Relaxed structures: ScTaGa

Films of ScTaGa were cut with (001) or (100) faces. Each has the bulk's composition, and bare surfaces. Indices refer to the conventional cell of the ordered crystal (P4/nmm). The in-plane lattice was held at the bulk's, and all atoms relaxed.

ScTaGa (P4/nmm), relaxed in PBEsol (GPAW):
{"group": "P4/nmm", "origin": 2, "cell": {"a": 3.9, "c": 7.478}, "sites": [["Ga", "2c", 0.25, 0.25, 0.2691], ["Sc", "2c", 0.25, 0.25, 0.6576], ["Ta", "2a", 0.25, 0.75, 0]]}

ScTaGa (P4/nmm), relaxed in PBEsol+SOC (our DFT code):
{"group": "P4/nmm", "origin": 2, "cell": {"a": 3.895, "c": 7.458}, "sites": [["Ga", "2c", 0.25, 0.25, 0.2679], ["Sc", "2c", 0.25, 0.25, 0.6571], ["Ta", "2a", 0.25, 0.75, 0]]}

ScTaGa (P4/nmm), relaxed in r2SCAN+D3(BJ)-ATM (our DFT code):
{"group": "P4/nmm", "origin": 2, "cell": {"a": 3.912, "c": 7.496}, "sites": [["Ga", "2c", 0.25, 0.25, 0.2678], ["Sc", "2c", 0.25, 0.25, 0.658], ["Ta", "2a", 0.25, 0.75, 0]]}

The (001) surface of ScTaGa (P4/nmm), 14.9 Å film, relaxed in r2SCAN (our DFT code):
12
Lattice="3.9255 0 0 0 3.9255 0 0 0 25.5913" pbc="T T F"
Sc 0 1.963 6.541
Ga 1.963 0 7.002
Ta 0 0 9.031
Ta 1.963 1.963 9.031
Ga 0 1.963 11.044
Sc 1.963 0 11.6
Sc 0 1.963 13.991
Ga 1.963 0 14.547
Ta 0 0 16.56
Ta 1.963 1.963 16.56
Ga 0 1.963 18.589
Sc 1.963 0 19.05

The (001) surface of ScTaGa (P4/nmm), 14.9 Å film, relaxed in PBEsol (GPAW):
12
Lattice="3.8993 0 0 0 3.8993 0 0 0 25.5913" pbc="T T F"
Sc 0 1.95 6.591
Ga 1.95 0 7.022
Ta 0 0 9.055
Ta 1.95 1.95 9.055
Ga 0 1.95 11.069
Sc 1.95 0 11.617
Sc 0 1.95 13.975
Ga 1.95 0 14.522
Ta 0 0 16.536
Ta 1.95 1.95 16.536
Ga 0 1.95 18.57
Sc 1.95 0 19

The (001) surface of ScTaGa (P4/nmm), 14.9 Å film, relaxed in PBEsol+SOC (our DFT code):
12
Lattice="3.8947 0 0 0 3.8947 0 0 0 25.5913" pbc="T T F"
Sc 0 1.947 6.603
Ga 1.947 0 7.047
Ta 0 0 9.066
Ta 1.947 1.947 9.066
Ga 0 1.947 11.066
Sc 1.947 0 11.625
Sc 0 1.947 13.966
Ga 1.947 0 14.526
Ta 0 0 16.525
Ta 1.947 1.947 16.525
Ga 0 1.947 18.544
Sc 1.947 0 18.988

The (001) surface of ScTaGa (P4/nmm), 14.9 Å film, relaxed in r2SCAN+D3(BJ)-ATM (our DFT code):
12
Lattice="3.9117 0 0 0 3.9117 0 0 0 25.5913" pbc="T T F"
Sc 0 1.956 6.554
Ga 1.956 0 7.018
Ta 0 0 9.045
Ta 1.956 1.956 9.045
Ga 0 1.956 11.056
Sc 1.956 0 11.61
Sc 0 1.956 13.982
Ga 1.956 0 14.536
Ta 0 0 16.546
Ta 1.956 1.956 16.546
Ga 0 1.956 18.574
Sc 1.956 0 19.037

The (100) surface of ScTaGa (P4/nmm), 9.7 Å film, relaxed in r2SCAN (our DFT code):
15
Lattice="3.9255 0 0 0 7.5259 0 0 0 20.7855" pbc="T T F"
Ga 1.963 5.554 6.449
Sc 1.963 2.498 6.523
Ta 0 7.449 6.573
Ta 1.963 0.017 8.446
Ga 0 2.028 8.406
Sc 0 4.975 8.387
Ta 0 0.064 10.393
Sc 1.963 2.606 10.393
Ga 1.963 5.536 10.393
Ta 1.963 0.017 12.339
Ga 0 2.028 12.379
Sc 0 4.975 12.399
Ta 0 7.449 14.213
Sc 1.963 2.498 14.263
Ga 1.963 5.554 14.336

The (100) surface of ScTaGa (P4/nmm), 9.7 Å film, relaxed in PBEsol (GPAW):
15
Lattice="3.8993 0 0 0 7.479 0 0 0 20.7855" pbc="T T F"
Sc 1.95 2.475 6.541
Ga 1.95 5.497 6.457
Ta 0 7.422 6.604
Ga 0 2.035 8.432
Sc 0 4.941 8.392
Ta 1.95 0.021 8.457
Ta 0 0.055 10.393
Sc 1.95 2.597 10.393
Ga 1.95 5.48 10.393
Ta 1.95 0.021 12.328
Ga 0 2.035 12.353
Sc 0 4.941 12.394
Sc 1.95 2.475 14.244
Ta 0 7.422 14.182
Ga 1.95 5.497 14.328

The (100) surface of ScTaGa (P4/nmm), 9.7 Å film, relaxed in PBEsol+SOC (our DFT code):
15
Lattice="3.8947 0 0 0 7.4584 0 0 0 20.7855" pbc="T T F"
Ga 1.947 5.491 6.473
Sc 1.947 2.473 6.551
Ta 0 7.398 6.605
Ga 0 2.019 8.434
Sc 0 4.92 8.401
Ta 1.947 0.022 8.461
Ta 0 0.053 10.393
Sc 1.947 2.594 10.393
Ga 1.947 5.475 10.393
Ta 1.947 0.022 12.324
Ga 0 2.019 12.352
Sc 0 4.92 12.385
Sc 1.947 2.473 14.235
Ta 0 7.398 14.181
Ga 1.947 5.491 14.313

The (100) surface of ScTaGa (P4/nmm), 9.7 Å film, relaxed in r2SCAN+D3(BJ)-ATM (our DFT code):
15
Lattice="3.9117 0 0 0 7.4962 0 0 0 20.7855" pbc="T T F"
Sc 1.956 2.496 6.526
Ga 1.956 5.525 6.457
Ta 0 7.421 6.573
Ta 1.956 0.016 8.448
Ga 0 2.024 8.411
Sc 0 4.95 8.395
Ta 0 0.063 10.393
Sc 1.956 2.599 10.393
Ga 1.956 5.511 10.393
Ta 1.956 0.016 12.338
Ga 0 2.024 12.374
Sc 0 4.95 12.39
Ta 0 7.421 14.213
Sc 1.956 2.496 14.26
Ga 1.956 5.525 14.329
